Relaxed structures: Cu2O

One point defect at a time was put into Cu2O: O vacancy; Cu vacancy; H interstitial. The perfect cell has 24 atoms. Its lattice was held, and the atoms relaxed.

A neutral O vacancy in Cu2O (Pn-3m), 24-atom cell, relaxed in r2SCAN (VASP):
{"group": "I-43m", "cell": {"a": 8.514}, "sites": [["Cu", "8c", 0.1026, 0.1026, 0.1026], ["Cu", "24g", 0.1232, 0.3702, 0.3702], ["O", "6b", 0, 0, 0.5], ["O", "8c", 0.2363, 0.2363, 0.2363]]}

A neutral Cu vacancy in Cu2O (Pn-3m), 24-atom cell, relaxed in r2SCAN (VASP):
{"group": "R-3m", "cell": {"a": 12.04, "c": 7.373}, "sites": [["Cu", "9e", 0, 0.5, 0], ["Cu", "18f", 0, 0.2551, 0], ["Cu", "18h", 0.0809, 0.1618, 0.6735], ["O", "6c", 0, 0, 0.2346], ["O", "18h", 0.0037, 0.5019, 0.2527]]}

A neutral H interstitial in Cu2O (Pn-3m), 24-atom cell, spin-polarized, relaxed in r2SCAN (VASP):
25
Lattice="4.2569 4.2569 4.2569 -4.2569 4.2569 -4.2569 -4.2569 -4.2569 4.2569" pbc="T T T"
O -2.033 2.083 -2
Cu -3.193 1.049 -1.009
Cu -3.263 5.225 -0.961
Cu -1.064 7.336 -0.951
O -4.352 0.058 0.026
O -4.352 4.128 0.045
Cu -1.064 5.364 1.021
Cu -1.006 0.919 1.088
Cu -3.192 3.137 1.08
Cu -5.379 1.041 1.209
Cu 1.064 3.241 1.183
Cu 1.135 7.346 1.161
O -2.033 2.102 2.071
O 2.051 2.086 2.295
Cu -1.121 -1.111 3.119
Cu -3.192 5.202 3.144
Cu -5.264 -0.99 3.24
Cu -3.123 1.096 3.167
Cu -1.064 3.216 3.17
H -3.193 -2.164 4.293
O -4.18 0.095 4.285
O -4.18 4.091 4.299
Cu 0.994 3.219 5.289
Cu -1.064 0.97 5.416
O 2.052 2.1 6.29
